Relaxed structures: CaWO4

In CaWO4, a fraction x of the W atoms was replaced by Mo. Every composition used one cell of 12 atoms with 2 of these sites, and the atoms and the lattice relaxed.

CaWO4 (I41/a), relaxed in LDA:
{"group": "I4_1/a", "origin": 2, "cell": {"a": 5.152, "c": 11.012}, "sites": [["Ca", "4a", 0, 0.25, 0.125], ["O", "16f", 0.1619, 0.0092, 0.7137], ["W", "4b", 0, 0.25, 0.625]]}

CaMoO4 (I41/a), relaxed in LDA:
{"group": "I4_1/a", "origin": 2, "cell": {"a": 5.135, "c": 11.062}, "sites": [["Ca", "4a", 0, 0.25, 0.125], ["Mo", "4b", 0, 0.25, 0.625], ["O", "16f", 0.1578, 0.0076, 0.7122]]}
